YRhPtAu (Pmmm)

This crystal was built from ScRhPtAu (Pmmm) by replacing Sc by Zr, then replacing Zr by Y.

How was it computed?
The geometry is from r2SCAN (our DFT code, 500 eV cutoff) under symmetry constraints. Single-point runs followed with all-electron WC+SOC (FLEUR). Values from the hybrid HSE06 (our DFT code) and PBEsol (our DFT code) follow a separate relaxation.

Computing times, on virtual CPUs of a shared AMD EPYC server
Method | k-points | One run
r2SCAN (our DFT code) | 10×10×10 | 60 s on 1 CPU
r2SCAN (VASP) | 10×10×10 | not given
PBEsol (our DFT code) | 10×10×10 | 30 s on 1 CPU
WC+SOC (FLEUR) | 10×10×10 | not given
r2SCAN+SOC (our DFT code) | 10×10×10 | 65 s on 2 CPUs
MS-B86bl (VASP) | 10×10×10 | not given
HSE06 (our DFT code) | 8×8×8 | 53 s on 4 CPUs
PBEsol+DMFT (w2dynamics) | 10×10×10 | not given
One run is the wall time to compute the 4-atom cell from scratch, at fixed geometry with those k-points, plus any analysis of its bands, orbitals and charges, which differs between methods. DMFT's k-points and times are for primitive cells, which can have fewer atoms, and one run covers its bands and all the iterations of its loop.

The Fermi velocity is from interpolated bands, which at times puts it 10 to 20% too low. HSE06 tends to make a metal's bands too wide and its moments too large, so a GGA is often nearer to measurement. The density of states is a broadened average over interpolated bands, and can be 20% or more from the value at the Fermi level itself.

Where are the atoms?
{"space_group": "Pmmm (No. 47)", "abc_angstrom": [3.99, 4.149, 4.215], "angles": [90, 90, 90], "sites": [["Y", "1a", 0, 0, 0], ["Rh", "1f", 0.5, 0.5, 0], ["Pt", "1d", 0.5, 0, 0.5], ["Au", "1g", 0, 0.5, 0.5]]}

What is known of its stability?
At 0 K, r2SCAN finds no imaginary vibration at the zone centre.

What does the calculation predict?
Property | r2SCAN | HSE06 | PBEsol | WC+SOC
Formation energy (eV/atom) | −0.818 | −0.897 | −0.759 | n/a
Volume per atom (Å³) | 17.45 | 17.34 | 16.99 | n/a
Bulk modulus (GPa) | n/a | 160 | 171 | n/a
Density of states at E_F (states/eV per atom) | 0.65 | 0.42 | 0.75 | 0.75
Shear modulus (GPa) | n/a | 71 | 75 | n/a
Debye temperature from elasticity (K) | n/a | 289 | 297 | n/a
Highest phonon at Γ (cm⁻¹) | 193 | 192 | 200 | n/a
Mean Fermi velocity (10⁵ m/s) | 3.9 | 5.7 | 3.5 | 3.4

It has no band gap in r2SCAN. It has none in HSE06 either. Dynamical mean-field theory (PBEsol+DMFT in w2dynamics; U = 4.5 eV and J = 0.67 eV on Rh d) describes the paramagnet at 600 K. Such results depend on U and J. The paramagnet is a Fermi liquid. It has a mass enhancement of 1.1 and no large unscreened d moment.